Relaxed structures: Sr2Hf7O16

Biaxial strain was applied to Sr2Hf7O16 in the (0001) plane. Positive strain is tensile. Indices refer to the conventional cell of the ordered crystal (R-3). The atoms and the rest of the lattice relaxed, so that the only stress is the imposed one.

Sr2Hf7O16 (R-3), relaxed in PBE (VASP):
{"group": "R-3", "cell": {"a": 6.403, "c": 26.773}, "sites": [["Hf", "3a", 0, 0, 0], ["Hf", "18f", 0.002, 0.6317, 0.8846], ["O", "6c", 0, 0, 0.2358], ["O", "6c", 0, 0, 0.4297], ["O", "18f", 0.0055, 0.7278, 0.9572], ["O", "18f", 0.0132, 0.7263, 0.1368], ["Sr", "6c", 0, 0, 0.3336]]}

Sr2Hf7O16 (R-3), -0.75% biaxial strain in the (0001) plane, relaxed in PBE (VASP):
{"group": "R-3", "cell": {"a": 6.355, "c": 26.925}, "sites": [["Hf", "3a", 0, 0, 0], ["Hf", "18f", 0.002, 0.3698, 0.8848], ["O", "6c", 0, 0, 0.2364], ["O", "6c", 0, 0, 0.4291], ["O", "18f", 0.0053, 0.2778, 0.9572], ["O", "18f", 0.0128, 0.2869, 0.1369], ["Sr", "6c", 0, 0, 0.3337]]}

Sr2Hf7O16 (R-3), -1.5% biaxial strain in the (0001) plane, relaxed in PBE (VASP):
{"group": "R-3", "cell": {"a": 6.307, "c": 27.081}, "sites": [["Hf", "3a", 0, 0, 0], ["Hf", "18f", 0.0019, 0.3693, 0.885], ["O", "6c", 0, 0, 0.237], ["O", "6c", 0, 0, 0.4284], ["O", "18f", 0.0052, 0.2779, 0.9571], ["O", "18f", 0.0125, 0.2872, 0.137], ["Sr", "6c", 0, 0, 0.3337]]}

Sr2Hf7O16 (R-3), -2.25% biaxial strain in the (0001) plane, relaxed in PBE (VASP):
{"group": "R-3", "cell": {"a": 6.259, "c": 27.243}, "sites": [["Hf", "3a", 0, 0, 0], ["Hf", "18f", 0.0018, 0.633, 0.8851], ["O", "6c", 0, 0, 0.2376], ["O", "6c", 0, 0, 0.4277], ["O", "18f", 0.005, 0.727, 0.957], ["O", "18f", 0.0121, 0.7245, 0.1372], ["Sr", "6c", 0, 0, 0.3337]]}

Sr2Hf7O16 (R-3), -2.25% biaxial strain in the (0001) plane, other dimensions held, relaxed in PBE (VASP):
{"group": "R-3", "cell": {"a": 6.259, "c": 26.773}, "sites": [["Hf", "3a", 0, 0, 0], ["Hf", "18f", 0.0023, 0.6323, 0.885], ["O", "6c", 0, 0, 0.2378], ["O", "6c", 0, 0, 0.4282], ["O", "18f", 0.0046, 0.7257, 0.9574], ["O", "18f", 0.0117, 0.7257, 0.1368], ["Sr", "6c", 0, 0, 0.3337]]}
